Relaxed structures: Au2Ni3Sn2

Films of Au2Ni3Sn2 with (001) faces were cut to different thicknesses. Each has the bulk's composition, and bare surfaces. Indices refer to the conventional cell of the ordered crystal (C2/m). The in-plane lattice was held at the bulk's, and all atoms relaxed.

The (001) surface of Au2Ni3Sn2 (C2/m), 5.0 Å film, relaxed in PBE (Quantum ESPRESSO):
7
Lattice="6.3496 0.0001 0 -1.2925 3.8396 0 0 0 16.3471" pbc="T T F"
Au 4.817 3.759 6.454
Sn 2.04 2.824 7.044
Ni 4.131 1.39 7.419
Ni 1.562 0.526 8.174
Ni 4.051 3.501 8.928
Sn -0.208 2.067 9.303
Au 3.364 1.133 9.893

The (001) surface of Au2Ni3Sn2 (C2/m), 10.0 Å film, relaxed in PBE (Quantum ESPRESSO):
14
Lattice="6.3496 0.0001 0 -1.2925 3.8396 0 0 0 21.3656" pbc="T T F"
Sn 1.393 2.606 6.549
Ni 3.451 1.162 6.65
Au 4.157 3.537 7.304
Ni 1.435 0.483 8.012
Au 3.755 1.264 9.222
Sn 0.557 2.325 9.705
Ni 4.723 3.727 9.858
Ni 5.021 1.69 11.507
Sn 2.837 3.092 11.661
Au 0.931 0.314 12.143
Ni 3.252 1.095 13.354
Au 5.587 1.881 14.061
Ni 1.236 0.416 14.716
Sn 2.001 2.811 14.817

The (001) surface of Au2Ni3Sn2 (C2/m), 15.1 Å film, relaxed in PBE (Quantum ESPRESSO):
21
Lattice="6.3496 0.0001 0 -1.2925 3.8396 0 0 0 26.3842" pbc="T T F"
Sn 1.412 2.613 6.545
Ni 3.481 1.172 6.646
Au 4.196 3.55 7.284
Ni 1.472 0.495 8.012
Au 3.788 1.275 9.211
Sn 0.538 2.318 9.696
Ni 4.736 3.732 9.857
Ni 5.004 1.685 11.525
Sn 2.814 3.084 11.581
Au 0.798 0.268 12.267
Ni 3.124 1.052 13.192
Au 5.451 1.835 14.118
Sn 2.143 2.859 14.804
Ni 1.245 0.419 14.859
Ni 0.22 2.212 16.527
Sn 4.419 3.625 16.688
Au 2.461 0.828 17.173
Ni 4.777 1.608 18.373
Au 0.76 2.393 19.1
Ni 2.768 0.932 19.738
Sn 3.545 3.331 19.839
